Relaxed structures: BaCu2O2

In BaCu2O2, one Cu atom in 12 was replaced by Rh, Hf or Re. All runs used one cell of 30 atoms, in which the atoms and the lattice relaxed.

BaCu2O2 (I41/amd), relaxed in r2SCAN+D3(BJ):
{"group": "I4_1/amd", "origin": 2, "cell": {"a": 5.685, "c": 10.019}, "sites": [["Ba", "4b", 0, 0.25, 0.375], ["Cu", "8c", 0, 0, 0], ["O", "8e", 0, 0.25, 0.1138]]}

Rh substituting for Cu in BaCu2O2 (I41/amd), 1 in 12, spin-polarized, relaxed in r2SCAN:
30
Lattice="-2.8885 2.8809 -5.0372 2.8843 -2.849 -5.0163 -11.5267 -5.7113 0.0129" pbc="T T T"
O -5.773 -2.818 -9.944
Ba -8.66 -5.692 -7.568
O 0.002 0.018 -7.643
Ba -2.906 0.032 -7.54
O -8.606 -2.89 -7.358
O -2.869 -2.858 -7.416
Cu -10.091 -2.831 -6.279
Cu -4.293 -2.833 -6.273
Cu -1.441 -2.84 -6.275
Cu -7.212 -2.867 -6.176
O -11.576 -2.772 -5.199
O -5.711 -2.799 -5.129
O -0.013 -2.823 -5.134
O -8.694 -5.826 -4.965
Ba -5.748 -5.7 -4.969
Ba -5.749 0.017 -5.03
Ba -0.03 0.043 -5.031
O -2.897 0.017 -4.902
Rh -8.647 -4.271 -3.76
Cu -2.868 -4.268 -3.776
Cu -8.632 -1.388 -3.786
Cu -2.883 -1.416 -3.767
Cu -2.899 1.436 -3.758
Cu -8.661 -7.155 -3.735
O -2.869 -2.849 -2.631
O -8.599 -2.717 -2.555
Ba -5.737 -2.874 -2.503
O -0.056 -0.033 -2.405
Cu -10.081 -5.676 -1.345
Cu -1.474 0.001 -1.26

Rh substituting for Cu in BaCu2O2 (I41/amd), 1 in 12, spin-polarized, relaxed in r2SCAN+D3(BJ):
30
Lattice="-2.8568 2.8437 -5.0275 2.8456 -2.8257 -5.0103 -11.4401 -5.7055 -0.0029" pbc="T T T"
O -5.716 -2.822 -9.942
Ba -8.585 -5.696 -7.579
O -0.024 0.001 -7.625
Ba -2.886 0.005 -7.533
O -8.532 -2.898 -7.352
O -2.861 -2.857 -7.416
Cu -10.013 -2.85 -6.28
Cu -4.272 -2.835 -6.264
Cu -1.441 -2.832 -6.27
Cu -7.178 -2.874 -6.129
O -11.493 -2.803 -5.208
O -5.669 -2.801 -5.099
O -0.021 -2.808 -5.124
O -8.562 -5.823 -4.986
Ba -5.738 -5.675 -4.964
Ba -5.699 0 -5.024
Ba -0.032 0.031 -5.031
O -2.861 0.002 -4.909
Rh -8.584 -4.272 -3.766
Cu -2.857 -4.247 -3.777
Cu -8.553 -1.41 -3.79
Cu -2.864 -1.42 -3.765
Cu -2.872 1.407 -3.753
Cu -8.615 -7.135 -3.743
O -2.867 -2.841 -2.621
Ba -5.696 -2.87 -2.499
O -8.606 -2.721 -2.547
O -0.06 -0.039 -2.43
Cu -9.991 -5.67 -1.404
Cu -1.456 -0.004 -1.266

Rh substituting for Cu in BaCu2O2 (I41/amd), 1 in 12, spin-polarized, relaxed in HSE06:
30
Lattice="-2.9052 2.9094 -5.0528 2.8978 -2.8408 -5.0093 -11.6091 -5.7536 0.0301" pbc="T T T"
O -5.808 -2.807 -9.958
O -0.01 0.051 -7.636
Ba -8.749 -5.688 -7.543
Ba -2.929 0.067 -7.548
O -8.676 -2.894 -7.387
O -2.888 -2.863 -7.421
Cu -10.162 -2.835 -6.277
Cu -4.326 -2.831 -6.283
Cu -1.456 -2.833 -6.27
Cu -7.239 -2.856 -6.237
O -11.648 -2.776 -5.167
O -5.757 -2.785 -5.142
O -0.024 -2.803 -5.119
Ba -5.773 -5.732 -4.968
Ba -5.786 0.017 -5.036
Ba -0.06 0.057 -5.021
O -8.728 -5.822 -4.925
O -2.915 0.026 -4.91
Rh -8.71 -4.289 -3.751
Cu -2.889 -4.282 -3.765
Cu -8.692 -1.397 -3.804
Cu -2.905 -1.413 -3.766
Cu -2.921 1.457 -3.767
Cu -8.727 -7.182 -3.698
O -2.895 -2.851 -2.621
O -8.691 -2.757 -2.576
Ba -5.751 -2.883 -2.51
O -0.053 -0.04 -2.389
Cu -10.181 -5.723 -1.264
Cu -1.485 0.006 -1.248

Hf substituting for Cu in BaCu2O2 (I41/amd), 1 in 12, spin-polarized, relaxed in r2SCAN:
30
Lattice="-3.0415 2.8123 -4.9288 2.969 -2.8706 -4.921 -12.1764 -5.8432 -0.1147" pbc="T T T"
O -6.158 -2.974 -9.748
Ba -9.479 -5.835 -7.527
O -0.058 -0.05 -7.546
Ba -3.149 -0.038 -7.435
O -3.048 -2.966 -7.271
O -9.058 -3.136 -7.137
Cu -10.68 -2.998 -6.244
Cu -4.536 -2.945 -6.213
Cu -1.587 -2.918 -6.183
Cu -7.582 -3.131 -6.044
O -12.303 -2.86 -5.351
O -5.998 -2.918 -5.121
O -0.126 -2.87 -5.095
Ba -5.871 -5.844 -4.954
Ba -0.332 0.043 -4.97
O -9.865 -5.882 -4.938
Ba -6.035 -0.115 -4.938
O -3.238 -0.05 -4.832
Cu -9.401 -7.292 -3.863
Hf -9.159 -4.404 -3.78
Cu -2.98 -4.348 -3.728
Cu -8.918 -1.516 -3.696
Cu -3.071 -1.483 -3.722
Cu -3.162 1.383 -3.717
O -8.454 -2.927 -2.622
O -2.905 -2.915 -2.613
Ba -5.81 -3.008 -2.475
O -0.145 -0.048 -2.324
Cu -10.737 -5.678 -1.516
Cu -1.607 -0.02 -1.232

Hf substituting for Cu in BaCu2O2 (I41/amd), 1 in 12, spin-polarized, relaxed in r2SCAN+D3(BJ):
30
Lattice="-3.0224 2.7881 -4.9307 2.9335 -2.8463 -4.9128 -12.0771 -5.8054 -0.1356" pbc="T T T"
O -6.121 -2.952 -9.763
Ba -9.404 -5.796 -7.543
O -0.073 -0.052 -7.531
Ba -3.122 -0.044 -7.433
O -3.031 -2.948 -7.284
O -8.988 -3.106 -7.161
Cu -10.602 -2.982 -6.258
Cu -4.509 -2.927 -6.218
Cu -1.586 -2.896 -6.182
Cu -7.528 -3.108 -6.055
O -12.216 -2.858 -5.356
O -5.959 -2.902 -5.116
O -0.14 -2.845 -5.079
O -9.779 -5.845 -4.968
Ba -5.845 -5.802 -4.956
Ba -0.342 0.041 -4.965
Ba -6.005 -0.114 -4.948
O -3.224 -0.052 -4.844
Cu -9.324 -7.247 -3.882
Hf -9.091 -4.376 -3.793
Cu -2.96 -4.314 -3.732
Cu -8.859 -1.504 -3.704
Cu -3.053 -1.473 -3.725
Cu -3.145 1.367 -3.718
O -8.403 -2.907 -2.618
O -2.881 -2.894 -2.606
Ba -5.764 -2.987 -2.486
O -0.146 -0.045 -2.334
Cu -10.654 -5.644 -1.531
Cu -1.597 -0.019 -1.233

Re substituting for Cu in BaCu2O2 (I41/amd), 1 in 12, relaxed in r2SCAN:
30
Lattice="-2.9082 2.9009 -5.0566 2.9301 -2.7929 -5.0078 -11.6596 -5.6765 0.0863" pbc="T T T"
O -5.789 -2.752 -9.978
O -11.663 -5.574 -7.506
Ba -8.829 -5.604 -7.532
Ba -2.928 0.1 -7.53
O -2.856 -2.824 -7.416
O -8.65 -2.89 -7.32
Cu -4.271 -2.771 -6.271
Cu -1.442 -2.775 -6.257
Cu -10.191 -2.766 -6.238
Cu -7.276 -2.831 -6.09
O -11.731 -2.643 -5.155
O -5.689 -2.723 -5.142
O -0.027 -2.726 -5.097
Ba -5.793 0.043 -5.032
Ba -0.101 0.103 -4.993
Ba -5.714 -5.623 -4.895
O -2.934 0.068 -4.879
O -8.7 -5.674 -4.809
Cu -8.722 -1.653 -4.219
Cu -2.857 -4.252 -3.76
Cu -2.907 -1.379 -3.753
Re -8.737 -4.217 -3.709
Cu -2.957 1.495 -3.745
Cu -8.751 -6.781 -3.2
O -8.773 -2.76 -2.61
O -2.88 -2.825 -2.627
Ba -5.712 -2.86 -2.512
O -0.124 -0.034 -2.363
Cu -10.197 -5.603 -1.329
Cu -1.542 0.013 -1.234

Re substituting for Cu in BaCu2O2 (I41/amd), 1 in 12, relaxed in r2SCAN+D3(BJ):
30
Lattice="-2.8855 2.8801 -5.0448 2.9119 -2.7743 -4.9996 -11.5746 -5.634 0.0907" pbc="T T T"
O -5.739 -2.725 -9.964
O -0.002 0.094 -7.569
Ba -8.761 -5.566 -7.51
Ba -2.904 0.095 -7.512
O -2.83 -2.804 -7.413
O -8.582 -2.862 -7.31
Cu -4.235 -2.752 -6.262
Cu -1.428 -2.756 -6.244
Cu -10.114 -2.746 -6.221
Cu -7.219 -2.81 -6.074
O -5.639 -2.708 -5.122
O -0.026 -2.708 -5.075
O -11.646 -2.629 -5.132
Ba -5.749 0.047 -5.021
Ba -0.095 0.104 -4.982
Ba -5.669 -5.58 -4.887
O -2.911 0.065 -4.88
O -8.625 -5.64 -4.801
Cu -8.657 -1.631 -4.198
Re -8.671 -4.186 -3.699
Cu -2.832 -4.219 -3.747
Cu -2.884 -1.369 -3.744
Cu -2.935 1.481 -3.741
Cu -8.685 -6.741 -3.199
O -2.857 -2.802 -2.608
O -8.718 -2.731 -2.596
Ba -5.673 -2.842 -2.506
O -0.129 -0.03 -2.366
Cu -10.124 -5.562 -1.323
Cu -1.532 0.015 -1.226
